Relaxed structures: Rb2TiCl2Br4

In Rb2TiCl2Br4, every Ti atom was replaced by Ge, Zr, Sn or Hf. Each began in the structure of Rb2TiCl2Br4, and the atoms and the lattice relaxed within its symmetry.

Rb2TiCl2Br4 (C2/m), relaxed in PBEsol:
{"group": "C2/m", "cell": {"a": 12.216, "b": 7.261, "c": 6.045, "beta": 94.12}, "sites": [["Br", "8j", 0.088, 0.2454, 0.7793], ["Cl", "4i", 0.152, 0, 0.2515], ["Rb", "4i", 0.1657, 0.5, 0.2603], ["Ti", "2a", 0, 0, 0]]}

Rb2GeCl2Br4 (C2/m), relaxed in PBEsol:
{"group": "C2/m", "cell": {"a": 12.529, "b": 7.285, "c": 7.303, "beta": 125.55}, "sites": [["Br", "8j", 0.0064, 0.241, 0.2467], ["Cl", "4i", 0.2273, 0, 0.2147], ["Ge", "2a", 0, 0, 0], ["Rb", "4i", 0.2497, 0, 0.7562]]}

Rb2ZrCl2Br4 (C2/m), relaxed in PBEsol:
{"group": "C2/m", "cell": {"a": 12.438, "b": 7.443, "c": 6.174, "beta": 96.25}, "sites": [["Br", "8j", 0.0918, 0.2508, 0.7844], ["Cl", "4i", 0.1569, 0, 0.2744], ["Rb", "4i", 0.1653, 0.5, 0.2663], ["Zr", "2a", 0, 0, 0]]}

Rb2SnCl2Br4 (C2/m), relaxed in PBEsol:
{"group": "C2/m", "cell": {"a": 12.73, "b": 7.435, "c": 7.542, "beta": 126.28}, "sites": [["Br", "8j", 0.0188, 0.2478, 0.7745], ["Cl", "4i", 0.2383, 0, 0.2739], ["Rb", "4i", 0.2486, 0, 0.7334], ["Sn", "2a", 0, 0, 0]]}

Rb2HfCl2Br4 (C2/m), relaxed in PBEsol:
{"group": "C2/m", "cell": {"a": 12.661, "b": 7.456, "c": 7.558, "beta": 126.59}, "sites": [["Br", "8j", 0.0203, 0.2466, 0.7772], ["Cl", "4i", 0.2372, 0, 0.2747], ["Hf", "2a", 0, 0, 0], ["Rb", "4i", 0.2485, 0, 0.7328]]}

Rb2ZrCl2Br4 (C2/m), held on the lattice of Rb2TiCl2Br4, relaxed in r2SCAN:
{"group": "C2/m", "cell": {"a": 12.352, "b": 7.365, "c": 6.144, "beta": 94.97}, "sites": [["Br", "8j", 0.0956, 0.2535, 0.7831], ["Cl", "4i", 0.1548, 0, 0.2773], ["Rb", "4i", 0.1618, 0.5, 0.278], ["Zr", "2a", 0, 0, 0]]}

Rb2ZrCl2Br4 (C2/m), held on the lattice of Rb2TiCl2Br4, relaxed in PBEsol:
{"group": "C2/m", "cell": {"a": 12.215, "b": 7.261, "c": 6.044, "beta": 94.19}, "sites": [["Br", "8j", 0.0942, 0.2551, 0.7753], ["Cl", "4i", 0.157, 0, 0.2721], ["Rb", "4i", 0.1635, 0.5, 0.2694], ["Zr", "2a", 0, 0, 0]]}
